Orthorhombic In2BiSe2S2 from first principles

In2BiSe2S2 was modelled from In2BiS4 (Imma) by replacing 50% of the S by Se in an ordered pattern.

r2SCAN: meta-GGA DFT (VASP), gave the structure
PBEsol: plane-wave DFT (VASP), relaxed for itself
SevenNet-0: machine-learned potential, relaxed for itself

Computing times, on virtual CPUs of a shared Intel Xeon server
Method | k-points | One run
r2SCAN (VASP) | 6×6×6 | not given
r2SCAN (GPAW) | 6×6×6 | 9 min on 8 CPUs
PBEsol (VASP) | 6×6×6 | not given
OFR2 (VASP) | 6×6×6 | not given
HSE06 (VASP) | 6×6×6 | not given
SevenNet-0 | n/a | under 1 s on 1 CPU
One run is the wall time to compute the 14-atom cell from scratch, at fixed geometry with those k-points, plus any analysis of its bands, orbitals and charges, which differs between methods. HSE06 (VASP) takes its exact exchange from every second k-point along each axis.

The formation energy's elemental references include the S8 molecule. The density of states is a broadened average over interpolated bands, and can be 20% or more from the value at the Fermi level itself.

Formation energy (eV/atom): r2SCAN gives −0.519, PBEsol gives −0.406, SevenNet-0 gives −0.444
Volume per atom (Å³): r2SCAN gives 27.66, PBEsol gives 27.13, SevenNet-0 gives 28.39
Bulk modulus (GPa): SevenNet-0 gives 48
Density of states within 0.4 eV of E_F (states/eV per atom): r2SCAN gives 0.25, PBEsol gives 0.25

It has no band gap in r2SCAN, and the states at the Fermi level are mainly In s and S p. It has none in HSE06 either.

At 0 K, SevenNet-0 finds no imaginary vibration at the zone centre.

The crystal is orthorhombic (Imma). Its primitive cell in extended XYZ format, in Å:
14
Lattice="4.1248 -4.0819 -5.7504 -4.1248 4.0819 -5.7504 4.1248 4.0819 5.7504" pbc="T T T"
S 4.363 0 -2.823
S -0.238 4.082 -2.927
S 3.886 4.082 2.927
S 0.238 0 -8.677
Se 2.062 -2.006 -5.814
Se 2.062 6.088 0.064
Se 2.062 2.006 -5.814
Se 2.062 2.076 0.064
In -2.062 2.041 -2.875
In 2.062 2.041 2.875
In 2.062 4.082 -1.735
In 2.062 0 -4.016
Bi 4.125 0 0
Bi 0 0 0